Crystal record: BaCuF2Cl2 (R-3m)

This crystal was derived from BaHgF2Cl2 (R-3m; itself made from BaF2 by substitution) by replacing Hg by Cu.

Method
Structure relaxed by PBEsol in the program GPAW. Also run on that structure: PW91+U (VASP; U = 5.2 eV on Cu d).

Computing times, on virtual CPUs of a shared server
Method | k-points | One run
PBEsol (GPAW) | 9×9×9 | 4.1 min on 8 CPUs
One run is the wall time to compute the 6-atom cell from scratch, at fixed geometry with those k-points, plus any analysis of its bands, orbitals and charges, which differs between methods.

A machine-learned potential finds that this structure, once disturbed, distorts and gains at least 316 meV per atom. The density of states is a broadened average over interpolated bands, and can be 20% or more from the value at the Fermi level itself. The orbitals' densities at the program's own Fermi level add up to more than the PBEsol density of states. Two such values in three are over 10% too low, and some by half. PBEsol often misses the gap of magnetic compounds like this one. Bulk BaCuF2Cl2 was computed with parallel spins. At its relaxed geometry under PBEsol, one antiparallel start ends about 20 meV per magnetic atom higher, and no other order was tried.

Structure
The crystal is trigonal (R-3m). Its primitive cell in fractional coordinates:
a, b, c = 5.168, 5.168, 6.6 Å; α, β, γ = 90°, 113.05°, 120°
F 0.7157 0.3579 0.0736
F 0.2843 0.6421 0.9264
Cl 0.2392 0.1196 0.3589
Cl 0.7608 0.8804 0.6411
Ba 0 0.5 0.5
Cu 0 0 0

Properties
Method | Formation energy (eV/atom) | Spin moment per atom (μB) | Volume per atom (Å³) | Density of states at E_F (states/eV per atom)
PBEsol | −1.700 | 0.17 | 22.69 | 0.50
PW91+U | n/a | 0.17 | n/a | 0.28

It has no band gap in PBEsol, and the states at the Fermi level are mainly F p and Cu d. Local-orbital LDA in the program SIESTA has no result, as it relaxes the parent to another structure. The machine-learned potential SevenNet-l3i5 has no result, as it relaxes the crystal to another structure.